Relaxed structures: Ga3Al5N8

The amount of Pb in Ga3Al5N8 was varied, by putting it in place of one Ga atom (site 2 of 3) in cells of 48 and 32 atoms. In each cell the atoms and the lattice relaxed.

Ga3Al5N8 (P3m1), relaxed in PBEsol (VASP):
{"group": "P3m1", "cell": {"a": 3.138, "c": 20.262}, "sites": [["Al", "1b", "1/3", "2/3", 0.0038], ["Al", "1b", "1/3", "2/3", 0.2491], ["Al", "1c", "2/3", "1/3", 0.1265], ["Al", "1c", "2/3", "1/3", 0.3717], ["Al", "1c", "2/3", "1/3", 0.6233], ["Ga", "1b", "1/3", "2/3", 0.4981], ["Ga", "1b", "1/3", "2/3", 0.7496], ["Ga", "1c", "2/3", "1/3", 0.8783], ["N", "1b", "1/3", "2/3", 0.0975], ["N", "1b", "1/3", "2/3", 0.3428], ["N", "1b", "1/3", "2/3", 0.5949], ["N", "1b", "1/3", "2/3", 0.8462], ["N", "1c", "2/3", "1/3", 0.2202], ["N", "1c", "2/3", "1/3", 0.4655], ["N", "1c", "2/3", "1/3", 0.7172], ["N", "1c", "2/3", "1/3", 0.9753]]}

Ga3Al5N8 (P3m1), relaxed in TPSS (VASP):
{"group": "P3m1", "cell": {"a": 3.151, "c": 20.351}, "sites": [["Al", "1b", "1/3", "2/3", 0.0043], ["Al", "1b", "1/3", "2/3", 0.2491], ["Al", "1c", "2/3", "1/3", 0.1267], ["Al", "1c", "2/3", "1/3", 0.3713], ["Al", "1c", "2/3", "1/3", 0.6232], ["Ga", "1b", "1/3", "2/3", 0.4978], ["Ga", "1b", "1/3", "2/3", 0.7495], ["Ga", "1c", "2/3", "1/3", 0.8788], ["N", "1b", "1/3", "2/3", 0.0978], ["N", "1b", "1/3", "2/3", 0.3425], ["N", "1b", "1/3", "2/3", 0.595], ["N", "1b", "1/3", "2/3", 0.8463], ["N", "1c", "2/3", "1/3", 0.2202], ["N", "1c", "2/3", "1/3", 0.4648], ["N", "1c", "2/3", "1/3", 0.7167], ["N", "1c", "2/3", "1/3", 0.976]]}

Pb substituting for Ga (site 2 of 3) in Ga3Al5N8 (P3m1), 11.1% Pb, spin-polarized, relaxed in PBEsol (VASP):
{"group": "P31m", "cell": {"a": 5.473, "c": 20.468}, "sites": [["Al", "1a", 0, 0, 0.0042], ["Al", "1a", 0, 0, 0.2492], ["Al", "2b", "1/3", "2/3", 0.0085], ["Al", "2b", "1/3", "2/3", 0.249], ["Al", "3c", 0, 0.3319, 0.1281], ["Al", "3c", 0, 0.3326, 0.3699], ["Al", "3c", 0, 0.3404, 0.6181], ["Ga", "1a", 0, 0, 0.4961], ["Ga", "2b", "1/3", "2/3", 0.4938], ["Ga", "2b", "1/3", "2/3", 0.7493], ["Ga", "3c", 0, 0.3423, 0.8836], ["N", "1a", 0, 0, 0.0983], ["N", "1a", 0, 0, 0.3418], ["N", "1a", 0, 0, 0.5939], ["N", "1a", 0, 0, 0.8656], ["N", "2b", "1/3", "2/3", 0.1008], ["N", "2b", "1/3", "2/3", 0.3419], ["N", "2b", "1/3", "2/3", 0.589], ["N", "2b", "1/3", "2/3", 0.8469], ["N", "3c", 0, 0.3315, 0.4629], ["N", "3c", 0, 0.3327, 0.2209], ["N", "3c", 0, 0.34, 0.9796], ["N", "3c", 0, 0.3747, 0.7104], ["Pb", "1a", 0, 0, 0.7517]]}

Pb substituting for Ga (site 2 of 3) in Ga3Al5N8 (P3m1), 16.7% Pb, spin-polarized, relaxed in PBEsol (Quantum ESPRESSO):
32
Lattice="3.1599 0 0 -1.58 2.7366 0 0 0 41.4257" pbc="T T T"
N 0 1.824 1.852
Al 1.58 0.912 2.423
N 1.58 0.912 4.325
Al 0 1.824 4.896
N 0 1.824 6.798
Al 1.58 0.912 7.367
N 1.58 0.912 9.272
Ga 0 1.824 9.918
N 0 1.824 11.888
Al 1.58 0.912 12.443
N 1.58 0.912 14.33
Pb 0 1.824 15.557
N 0 1.824 18.056
Ga 1.58 0.912 18.654
N 1.58 0.912 20.633
Al 0 1.824 21.193
N 0 1.824 23.096
Al 1.58 0.912 23.667
N 1.58 0.912 25.568
Al 0 1.824 26.14
N 0 1.824 28.041
Al 1.58 0.912 28.611
N 1.58 0.912 30.515
Ga 0 1.824 31.162
N 0 1.824 33.131
Al 1.58 0.912 33.691
N 1.58 0.912 35.597
Ga 0 1.824 36.24
N 0 1.824 38.205
Ga 1.58 0.912 38.841
N 1.58 0.912 40.812
Al 0 1.824 41.375

Pb substituting for Ga (site 2 of 3) in Ga3Al5N8 (P3m1), 16.7% Pb, spin-polarized, relaxed in TPSS (VASP):
32
Lattice="3.1722 0 0 -1.5861 2.7472 0 0 0 41.6984" pbc="T T T"
N 0 1.831 1.854
Al 1.586 0.916 2.431
N 1.586 0.916 4.337
Al 0 1.831 4.914
N 0 1.831 6.82
Al 1.586 0.916 7.395
N 1.586 0.916 9.301
Ga 0 1.831 9.962
N 0 1.831 11.943
Al 1.586 0.916 12.5
N 1.586 0.916 14.384
Pb 0 1.831 15.635
N 0 1.831 18.252
Ga 1.586 0.916 18.821
N 1.586 0.916 20.816
Al 0 1.831 21.371
N 0 1.831 23.276
Al 1.586 0.916 23.85
N 1.586 0.916 25.753
Al 0 1.831 26.328
N 0 1.831 28.231
Al 1.586 0.916 28.804
N 1.586 0.916 30.707
Ga 0 1.831 31.364
N 0 1.831 33.347
Al 1.586 0.916 33.911
N 1.586 0.916 35.818
Ga 0 1.831 36.474
N 0 1.831 38.449
Ga 1.586 0.916 39.095
N 1.586 0.916 41.079
Al 0 1.831 41.645
